Crystal record: MgPd3N3F3 (Pm)

This crystal was modelled from MgPt3N3F3 (Pm; itself made from MgPt3O6 by substitution) by replacing Pt by Pd.

PBE: plane-wave DFT (Quantum ESPRESSO), gave the structure
PET-MAD-S 1.6: machine-learned potential, relaxed for itself

Computing times, on virtual CPUs of a shared server
Method | k-points | One run
PBE (Quantum ESPRESSO) | 6×11×4 | 1.9 min on 8 CPUs
PET-MAD-S 1.6 | n/a | under 1 s on 1 CPU
One run is the wall time to compute the 10-atom cell from scratch, at fixed geometry with those k-points, plus any analysis of its bands, orbitals and charges, which differs between methods.

A machine-learned potential finds that this structure, once disturbed, distorts and gains at least 300 meV per atom. The density of states is a broadened average over interpolated bands, and can be 20% or more from the value at the Fermi level itself.

The crystal is monoclinic (Pm). Its primitive cell in POSCAR format:
MgPd3N3F3
1.0
0 6.2299 -0.1964
3.0776 0 0
0 -3.6707 -7.0183
N F Mg Pd
3 3 1 3
Direct
0.7075 0 0.0332
0.2976 0 0.0049
0.6427 0.5 0.3519
0.8156 0 0.7067
0.1762 0 0.2871
0.3718 0.5 0.5889
0.4993 0 0.496
0.9703 0.5 0.4597
0.9901 0 0.9978
0.5289 0.5 0.0738

Property | PBE | PET-MAD-S 1.6
Formation energy (eV/atom) | −0.361 | −0.493
Volume per atom (Å³) | 13.68 | 12.97
Density of states within 0.4 eV of E_F (states/eV per atom) | 0.40 | n/a

It has no band gap in PBE, and the states at the Fermi level are mainly N p and Pd d.

At 0 K, PET-MAD-S 1.6 finds almost no stiffness against one strain.